Relaxed structures: MgIrZn

Films of MgIrZn with (110) faces were cut to different thicknesses. Each has the bulk's composition, and bare surfaces. The in-plane lattice was held at the bulk's, and all atoms relaxed.

MgIrZn (I4mm), relaxed in PBEsol:
{"group": "I4mm", "cell": {"a": 3.137, "c": 8.973}, "sites": [["Ir", "2a", 0, 0, 0.6695], ["Mg", "2a", 0, 0, 0.9996], ["Zn", "2a", 0, 0, 0.3138]]}

The (110) surface of MgIrZn (I4mm), 4.4 Å film, relaxed in r2SCAN:
6
Lattice="4.4598 0 0 -2.2299 4.4751 0 0 0 15.2188" pbc="T T F"
Zn 2.23 2.65 5.949
Mg 0 4.384 6.354
Ir 0 1.764 6.89
Ir 2.23 1.764 8.328
Mg 2.23 4.384 8.865
Zn 0 2.65 9.27

The (110) surface of MgIrZn (I4mm), 4.4 Å film, relaxed in PBEsol:
6
Lattice="4.4363 0 0 -2.2182 4.4868 0 0 0 15.2188" pbc="T T F"
Zn 2.218 2.666 5.953
Mg 0 4.392 6.364
Ir 0 1.762 6.894
Ir 2.218 1.762 8.325
Mg 2.218 4.392 8.855
Zn 0 2.666 9.266

The (110) surface of MgIrZn (I4mm), 8.9 Å film, relaxed in r2SCAN:
12
Lattice="4.4598 0 0 -2.2299 4.4751 0 0 0 19.6563" pbc="T T F"
Zn 2.23 2.701 6.203
Mg 0 4.442 6.315
Ir 0 1.702 6.669
Ir 2.23 1.446 8.665
Mg 2.23 4.464 8.664
Zn 0 2.84 8.852
Zn 2.23 2.84 10.804
Ir 0 1.446 10.991
Mg 0 4.464 10.992
Ir 2.23 1.702 12.987
Mg 2.23 4.442 13.342
Zn 0 2.701 13.453

The (110) surface of MgIrZn (I4mm), 8.9 Å film, relaxed in PBEsol:
12
Lattice="4.4363 0 0 -2.2182 4.4868 0 0 0 19.6563" pbc="T T F"
Zn 2.218 2.707 6.205
Mg 0 4.449 6.311
Ir 0 1.71 6.699
Ir 2.218 1.459 8.65
Mg 2.218 4.467 8.667
Zn 0 2.848 8.871
Zn 2.218 2.848 10.785
Ir 0 1.459 11.006
Mg 0 4.467 10.989
Ir 2.218 1.71 12.957
Mg 2.218 4.449 13.346
Zn 0 2.707 13.451

The (110) surface of MgIrZn (I4mm), 13.3 Å film, relaxed in r2SCAN:
18
Lattice="4.4598 0 0 -2.2299 4.4751 0 0 0 24.0938" pbc="T T F"
Zn 2.23 2.743 6.29
Mg 0 4.441 6.319
Ir 0 1.634 6.645
Ir 2.23 1.461 8.689
Mg 2.23 4.456 8.689
Zn 0 2.864 8.776
Ir 0 1.513 10.931
Zn 2.23 2.797 10.902
Mg 2.23 0.006 10.953
Mg 0 0.006 13.141
Ir 2.23 1.513 13.163
Zn 0 2.797 13.192
Zn 2.23 2.864 15.318
Ir 0 1.461 15.405
Mg 0 4.456 15.405
Ir 2.23 1.634 17.449
Zn 0 2.743 17.804
Mg 2.23 4.441 17.775

The (110) surface of MgIrZn (I4mm), 13.3 Å film, relaxed in PBEsol:
18
Lattice="4.4363 0 0 -2.2182 4.4868 0 0 0 24.0938" pbc="T T F"
Zn 2.218 2.75 6.312
Mg 0 4.448 6.329
Ir 0 1.637 6.681
Ir 2.218 1.471 8.697
Mg 2.218 4.457 8.705
Zn 0 2.88 8.795
Ir 0 1.523 10.936
Zn 2.218 2.804 10.905
Mg 2.218 0.003 10.959
Mg 0 0.003 13.135
Ir 2.218 1.523 13.158
Zn 0 2.804 13.188
Zn 2.218 2.88 15.298
Ir 0 1.471 15.397
Mg 0 4.457 15.389
Ir 2.218 1.637 17.413
Zn 0 2.75 17.782
Mg 2.218 4.448 17.765

The (110) surface of MgIrZn (I4mm), 17.8 Å film, relaxed in r2SCAN:
24
Lattice="4.4598 0 0 -2.2299 4.4751 0 0 0 28.5314" pbc="T T F"
Zn 2.23 2.74 6.274
Mg 0 4.44 6.311
Ir 0 1.634 6.636
Ir 2.23 1.468 8.673
Mg 2.23 4.456 8.68
Zn 0 2.864 8.769
Mg 2.23 0.014 10.938
Ir 0 1.512 10.926
Zn 2.23 2.799 10.897
Mg 2.23 4.47 13.148
Ir 2.23 1.509 13.157
Zn 0 2.807 13.154
Ir 0 1.509 15.374
Zn 2.23 2.807 15.377
Mg 0 4.47 15.384
Mg 0 0.014 17.593
Ir 2.23 1.512 17.605
Zn 0 2.799 17.634
Zn 2.23 2.864 19.763
Ir 0 1.468 19.859
Mg 0 4.456 19.851
Ir 2.23 1.634 21.896
Mg 2.23 4.44 22.221
Zn 0 2.74 22.257

The (110) surface of MgIrZn (I4mm), 17.8 Å film, relaxed in PBEsol:
24
Lattice="4.4363 0 0 -2.2182 4.4868 0 0 0 28.5314" pbc="T T F"
Zn 2.218 2.747 6.313
Mg 0 4.446 6.336
Ir 0 1.637 6.687
Ir 2.218 1.478 8.696
Mg 2.218 4.457 8.711
Zn 0 2.88 8.803
Ir 0 1.523 10.945
Zn 2.218 2.805 10.914
Mg 2.218 0.011 10.957
Ir 2.218 1.518 13.164
Zn 0 2.817 13.161
Mg 2.218 4.475 13.153
Ir 0 1.518 15.368
Zn 2.218 2.817 15.37
Mg 0 4.475 15.378
Mg 0 0.011 17.574
Ir 2.218 1.523 17.586
Zn 0 2.805 17.617
Zn 2.218 2.88 19.728
Ir 0 1.478 19.836
Mg 0 4.457 19.82
Ir 2.218 1.637 21.844
Zn 0 2.747 22.218
Mg 2.218 4.446 22.196
